Relaxed structures: Ba2Mg6Ga3

One point defect at a time was put into Ba2Mg6Ga3: Ga vacancy; Mg-on-Ba antisite. The perfect cell has 33 atoms. Its lattice was held, and the atoms relaxed.

Ba2Mg6Ga3 (P31m), relaxed in PBEsol (VASP):
{"group": "P31m", "cell": {"a": 8.606, "c": 4.584}, "sites": [["Ba", "2b", "1/3", "2/3", 0.0007], ["Ga", "3c", 0, 0.374, 0.5], ["Mg", "3c", 0, 0.2037, 0.9997], ["Mg", "3c", 0, 0.7093, 0.4998]]}

A neutral Ga vacancy in Ba2Mg6Ga3 (P31m), 33-atom cell, relaxed in PBEsol (VASP):
32
Lattice="8.606 0 4.5841 -4.303 7.453 4.5841 -4.303 -7.453 4.5841" pbc="T T T"
Ga -1.674 -2.841 2.309
Ga -1.674 2.841 2.309
Mg 1.739 0 4.375
Mg -0.894 -1.516 4.559
Mg -0.894 1.516 4.559
Mg 1.257 -2.163 6.812
Ga 3.176 0 6.756
Mg 1.257 2.163 6.812
Mg -3.17 -5.134 6.884
Ga 2.707 -4.676 6.877
Ga -1.59 -2.79 6.856
Mg -2.517 0 6.857
Mg 6.06 0 6.876
Ga -1.59 2.79 6.856
Ga 2.707 4.676 6.877
Mg -3.17 5.134 6.884
Ga -5.404 0 6.99
Mg -0.843 -1.528 9.125
Mg -0.843 1.528 9.125
Mg 3.422 -5.917 9.231
Ba 0.025 -4.94 9.174
Ba -4.277 -2.484 9.179
Ba 4.277 -2.473 9.167
Mg 1.788 0 9.164
Ba -4.277 2.484 9.179
Ba 4.277 2.473 9.167
Ba 0.025 4.94 9.174
Mg 3.422 5.917 9.231
Mg -6.874 0 9.372
Mg 1.227 -2.102 11.518
Mg -2.125 0 11.473
Mg 1.227 2.102 11.518

A neutral Mg-on-Ba antisite in Ba2Mg6Ga3 (P31m), 33-atom cell, relaxed in PBEsol (VASP) (doubtful: the cell's symmetry or starting geometry may have kept it from a lower structure):
{"group": "R3", "cell": {"a": 14.906, "c": 13.752}, "sites": [["Ba", "3a", 0, 0, 0.0023], ["Ba", "3a", 0, 0, 0.6659], ["Ba", "9b", 0.0009, 0.334, 0.3334], ["Ga", "9b", 0.2038, 0.0804, 0.1651], ["Ga", "9b", 0.2042, 0.0818, 0.5006], ["Ga", "9b", 0.2087, 0.4571, 0.5013], ["Mg", "3a", 0, 0, 0.3327], ["Mg", "9b", 0.0953, 0.569, 0.502], ["Mg", "9b", 0.096, 0.5692, 0.8317], ["Mg", "9b", 0.0977, 0.8624, 0.4992], ["Mg", "9b", 0.1331, 0.731, 0.6669], ["Mg", "9b", 0.1355, 0.7327, 0.3338], ["Mg", "9b", 0.1431, 0.7295, 0.9992]]}
